Relaxed structures: CoPdSi

Films of CoPdSi with (100) faces were cut to different thicknesses. Each has the bulk's composition, and bare surfaces. Indices refer to the conventional cell of the ordered crystal (P4/nmm). The in-plane lattice was held at the bulk's, and all atoms relaxed.

The (100) surface of CoPdSi (P4/nmm), 3.5 Å film, spin-polarized, relaxed in r2SCAN:
6
Lattice="3.5455 0 0 0 5.9807 0 0 0 14.7554" pbc="T T F"
Si 0 1.502 6.451
Co 1.773 5.938 6.494
Pd 0 3.87 6.766
Pd 1.773 2.11 7.989
Co 0 0.043 8.261
Si 1.773 4.478 8.304

The (100) surface of CoPdSi (P4/nmm), 3.5 Å film, spin-polarized, relaxed in PBEsol:
6
Lattice="3.511 0 0 0 6.0152 0 0 0 14.7554" pbc="T T F"
Si 0 1.501 6.497
Co 1.755 0.001 6.56
Pd 0 3.877 6.722
Pd 1.755 2.139 8.034
Co 0 6.014 8.195
Si 1.755 4.514 8.259

The (100) surface of CoPdSi (P4/nmm), 7.0 Å film, relaxed in r2SCAN:
12
Lattice="3.5455 0 0 0 5.9807 0 0 0 18.2663" pbc="T T F"
Co 1.773 0.095 6.438
Si 0 1.45 6.52
Pd 0 3.82 6.714
Co 0 0.047 8.247
Si 1.773 4.626 8.178
Pd 1.773 2.186 8.255
Pd 0 3.795 10.011
Co 1.773 5.934 10.019
Si 0 1.355 10.089
Pd 1.773 2.161 11.553
Si 1.773 4.53 11.746
Co 0 5.885 11.828

The (100) surface of CoPdSi (P4/nmm), 7.0 Å film, relaxed in PBEsol:
12
Lattice="3.511 0 0 0 6.0152 0 0 0 18.2663" pbc="T T F"
Co 1.755 0.077 6.464
Si 0 1.47 6.53
Pd 0 3.838 6.735
Si 1.755 4.625 8.202
Co 0 0.042 8.25
Pd 1.755 2.186 8.264
Pd 0 3.829 10.002
Co 1.755 5.973 10.016
Si 0 1.39 10.065
Pd 1.755 2.177 11.531
Si 1.755 4.545 11.736
Co 0 5.938 11.803

The (100) surface of CoPdSi (P4/nmm), 10.5 Å film, spin-polarized, relaxed in r2SCAN:
18
Lattice="3.5455 0 0 0 5.9807 0 0 0 21.7771" pbc="T T F"
Co 1.773 0.029 6.364
Si 0 1.494 6.498
Pd 0 3.819 6.718
Co 0 0.053 8.18
Si 1.773 4.611 8.197
Pd 1.773 2.178 8.268
Si 0 1.379 10.013
Pd 0 3.789 10.032
Co 1.773 5.972 9.98
Pd 1.773 2.192 11.745
Co 0 0.009 11.797
Si 1.773 4.601 11.764
Pd 0 3.803 13.509
Si 0 1.369 13.58
Co 1.773 5.927 13.597
Pd 1.773 2.162 15.059
Si 1.773 4.486 15.279
Co 0 5.952 15.413

The (100) surface of CoPdSi (P4/nmm), 10.5 Å film, spin-polarized, relaxed in PBEsol:
18
Lattice="3.511 0 0 0 6.0152 0 0 0 21.7771" pbc="T T F"
Co 1.755 0.066 6.471
Si 0 1.49 6.513
Pd 0 3.843 6.749
Co 0 0.054 8.224
Si 1.755 4.622 8.226
Pd 1.755 2.189 8.275
Si 0 1.416 10.032
Pd 0 3.81 10.022
Co 1.755 6.014 9.993
Si 1.755 4.599 11.745
Co 0 0.001 11.784
Pd 1.755 2.205 11.755
Pd 0 3.826 13.502
Si 0 1.393 13.552
Co 1.755 5.961 13.553
Pd 1.755 2.172 15.028
Si 1.755 4.525 15.264
Co 0 5.949 15.307

The (100) surface of CoPdSi (P4/nmm), 14.0 Å film, spin-polarized, relaxed in r2SCAN:
24
Lattice="3.5455 0 0 0 5.9807 0 0 0 25.2879" pbc="T T F"
Co 1.773 0.037 6.352
Si 0 1.504 6.489
Pd 0 3.83 6.703
Co 0 0.062 8.17
Pd 1.773 2.184 8.245
Si 1.773 4.619 8.187
Si 0 1.387 10.001
Pd 0 3.785 10.001
Co 1.773 5.978 9.969
Si 1.773 4.596 11.749
Pd 1.773 2.203 11.755
Co 0 5.98 11.764
Co 1.773 0.001 13.524
Si 0 1.384 13.539
Pd 0 3.778 13.533
Co 0 0.003 15.319
Pd 1.773 2.196 15.287
Si 1.773 4.594 15.287
Pd 0 3.797 17.043
Si 0 1.361 17.101
Co 1.773 5.919 17.118
Pd 1.773 2.151 18.585
Si 1.773 4.477 18.799
Co 0 5.943 18.936

The (100) surface of CoPdSi (P4/nmm), 14.0 Å film, spin-polarized, relaxed in PBEsol:
24
Lattice="3.511 0 0 0 6.0152 0 0 0 25.2879" pbc="T T F"
Co 1.755 0.067 6.473
Si 0 1.493 6.512
Pd 0 3.847 6.746
Co 0 0.054 8.221
Si 1.755 4.621 8.228
Pd 1.755 2.193 8.273
Co 1.755 0.002 9.99
Si 0 1.42 10.028
Pd 0 3.809 10.019
Co 0 0.001 11.767
Pd 1.755 2.215 11.767
Si 1.755 4.608 11.757
Co 1.755 -0.001 13.521
Si 0 1.407 13.531
Pd 0 3.801 13.521
Pd 1.755 2.206 15.269
Si 1.755 4.595 15.26
Co 0 6.013 15.298
Pd 0 3.822 17.015
Si 0 1.394 17.06
Co 1.755 5.961 17.067
Pd 1.755 2.169 18.542
Si 1.755 4.522 18.776
Co 0 5.948 18.815
